Computed properties of Ca2Sn3Al (Cm)

This crystal was derived from Ca2Ga3Al (Cm) by replacing Ga by Sn.

The DFT code relaxed the cell in r2SCAN, with the DFT code's soft PAW datasets, plane waves to 500 eV, Gaussian smearing of 0.1 eV. A copy was also relaxed with the hybrid HSE06, PBEsol and the machine-learned potential MACE-MPA-0.

Computing times, on virtual CPUs of a shared AMD EPYC server
Method | k-points | One run
r2SCAN | 10×10×7 | 3.7 min on 1 CPU
PBEsol | 10×10×7 | 2.2 min on 1 CPU
r2SCAN+SOC | 10×10×7 | 2.6 min on 4 CPUs
HSE06 | 8×8×6 | 1.9 min on 8 CPUs
HSE12 | 8×8×6 | 97 s on 8 CPUs
MACE-MPA-0 | n/a | under 1 s on 1 CPU
One run is the wall time to compute the 6-atom cell from scratch, at fixed geometry with those k-points, plus any analysis of its bands, orbitals and charges, which differs between methods.

HSE06 tends to make a metal's bands too wide and its moments too large, so a GGA is often nearer to measurement. The density of states is a broadened average over interpolated bands, and can be 20% or more from the value at the Fermi level itself.

Property | r2SCAN | HSE06 | PBEsol | MACE-MPA-0
Formation energy (eV/atom) | −0.432 | −0.391 | −0.455 | −0.403
Volume per atom (Å³) | 26.85 | 26.93 | 26.04 | 27.48
Bulk modulus (GPa) | n/a | n/a | 45 | 42
Density of states at E_F (states/eV per atom) | 0.46 | 0.40 | 0.50 | n/a
Shear modulus (GPa) | n/a | n/a | 18 | 13
Debye temperature from elasticity (K) | n/a | n/a | 215 | 186
Highest phonon at Γ (cm⁻¹) | 237 | n/a | 240 | 207

It has no band gap in r2SCAN. It has none in HSE06 or HSE12 either.

At 0 K, r2SCAN finds no imaginary vibration at the zone centre.

The crystal is monoclinic (Cm). Its primitive cell in JSON:
{"lattice_angstrom": [[5.9122, -2.2783, 0.5874], [5.9122, 2.2783, 0.5874], [-5.0342, 0.0, 5.4809]], "species": ["Al", "Ca", "Ca", "Sn", "Sn", "Sn"], "fractional": [[0.2975, 0.2975, 0.6109], [0.0237, 0.0237, 0.0213], [0.8861, 0.8861, 0.3784], [0.6263, 0.6263, 0.4185], [0.5853, 0.5853, 0.7804], [0.3032, 0.3032, 0.9999]]}